Relaxed structures: Gd2O2Se

The amount of F in Gd2O2Se was varied, by putting it in place of one O atom in cells of 30, 15 and 10 atoms. In each cell the atoms and the lattice relaxed.

F substituting for O in Gd2O2Se (P-3m1), 8.33% F, spin-polarized, relaxed in PBEsol:
{"group": "P31m", "cell": {"a": 6.699, "c": 13.629}, "sites": [["F", "1a", 0, 0, 0.1849], ["Gd", "1a", 0, 0, 0.3639], ["Gd", "1a", 0, 0, 0.8543], ["Gd", "2b", "1/3", "2/3", 0.3548], ["Gd", "2b", "1/3", "2/3", 0.855], ["Gd", "3c", 0, 0.6516, 0.1424], ["Gd", "3c", 0, 0.6665, 0.6459], ["O", "1a", 0, 0, 0.6872], ["O", "2b", "1/3", "2/3", 0.1865], ["O", "2b", "1/3", "2/3", 0.6877], ["O", "3c", 0, 0.6661, 0.814], ["O", "3c", 0, 0.6739, 0.3097], ["Se", "3c", 0, 0.3281, 0.0019], ["Se", "3c", 0, 0.3357, 0.5]]}

F substituting for O in Gd2O2Se (P-3m1), 16.7% F, spin-polarized, relaxed in PBEsol:
{"group": "P31m", "cell": {"a": 6.729, "c": 6.802}, "sites": [["F", "1a", 0, 0, 0.3697], ["Gd", "1a", 0, 0, 0.7252], ["Gd", "2b", "1/3", "2/3", 0.7093], ["Gd", "3c", 0, 0.6513, 0.2872], ["O", "2b", "1/3", "2/3", 0.3739], ["O", "3c", 0, 0.6729, 0.622], ["Se", "3c", 0, 0.3304, 0.0036]]}

F substituting for O in Gd2O2Se (P-3m1), 25% F, spin-polarized, relaxed in PBEsol:
10
Lattice="3.8924 0 0 -1.9462 3.3709 0 0 0 13.5845" pbc="T T T"
Se 0 0 0.048
Gd 0 2.247 1.897
F 1.946 1.124 2.503
O 0 2.247 4.165
Gd 1.946 1.124 4.894
Se 0 0 6.797
Gd 0 2.247 8.794
O 1.946 1.124 9.343
O 0 2.247 11.071
Gd 1.946 1.124 11.616
